Crystal record: ScTeSe4 (C2/m)

The starting structure is a calculated one from the Alexandria database (agm005850137).

Our DFT code relaxed the cell in r2SCAN+D3(BJ), with our DFT code's soft PAW datasets, plane waves to 500 eV, Gaussian smearing of 0.1 eV. That geometry also served for the hybrid HSE06+D3(BJ) (our DFT code) and the hybrid HSE12s+SOC (our DFT code). A copy was also relaxed with rVV10 (our DFT code).

Computing times, on virtual CPUs of a shared AMD EPYC server
Method | k-points | One run
r2SCAN+D3(BJ) (our DFT code) | 10×10×6 | 2.1 min on 1 CPU
r2SCAN+D3(BJ) (VASP) | 10×10×6 | not given
rVV10 (our DFT code) | 10×10×6 | 73 s on 1 CPU
r2SCAN+rVV10 (VASP) | 10×10×6 | not given
mBEEF (VASP) | 10×10×6 | not given
HSE06+D3(BJ) (our DFT code) | 10×10×6 | 76 s on 12 CPUs
HSE12s+SOC (our DFT code) | 10×10×6 | 7.6 min on 16 CPUs
One run is the wall time to compute the 6-atom cell from scratch, at fixed geometry with those k-points, plus any analysis of its bands, orbitals and charges, which differs between methods.

HSE06+D3(BJ) tends to make a metal's bands too wide and its moments too large, so a GGA is often nearer to measurement. HSE12s+SOC tends to make a metal's bands too wide and its moments too large, so a GGA is often nearer to measurement. HSE12s is a refit of the screened hybrid HSE06, with more exact exchange of half the range. The density of states is a broadened average over interpolated bands, and can be 20% or more from the value at the Fermi level itself.

The crystal is monoclinic (C2/m). Its primitive cell in extended XYZ format, in Å:
6
Lattice="6.027 -1.9082 -0.2285 6.027 1.9082 -0.2285 -0.5133 0 6.7333" pbc="T T T"
Sc 0 0 0
Se 1.446 0 2.312
Se 10.095 0 3.964
Se 4.422 0 0.761
Se 7.119 0 5.515
Te 5.77 0 3.138

Property | Method and value
Formation energy (eV/atom) | r2SCAN+D3(BJ) gives −0.729, rVV10 gives −0.603
Volume per atom (Å³) | r2SCAN+D3(BJ) gives 25.74, rVV10 gives 26.93
Bulk modulus (GPa) | rVV10 gives 36
Density of states at E_F (states/eV per atom) | r2SCAN+D3(BJ) gives 0.47, HSE06+D3(BJ) gives 0.37, rVV10 gives 0.52, HSE12s+SOC gives 0.38
Shear modulus (GPa) | rVV10 gives 10
Highest phonon at Γ (cm⁻¹) | rVV10 gives 246

It has no band gap in r2SCAN+D3(BJ), and the states at the Fermi level are mainly Se p. It has none in HSE06+D3(BJ) or HSE12s+SOC either.

At 0 K, rVV10 finds no imaginary vibration at the zone centre.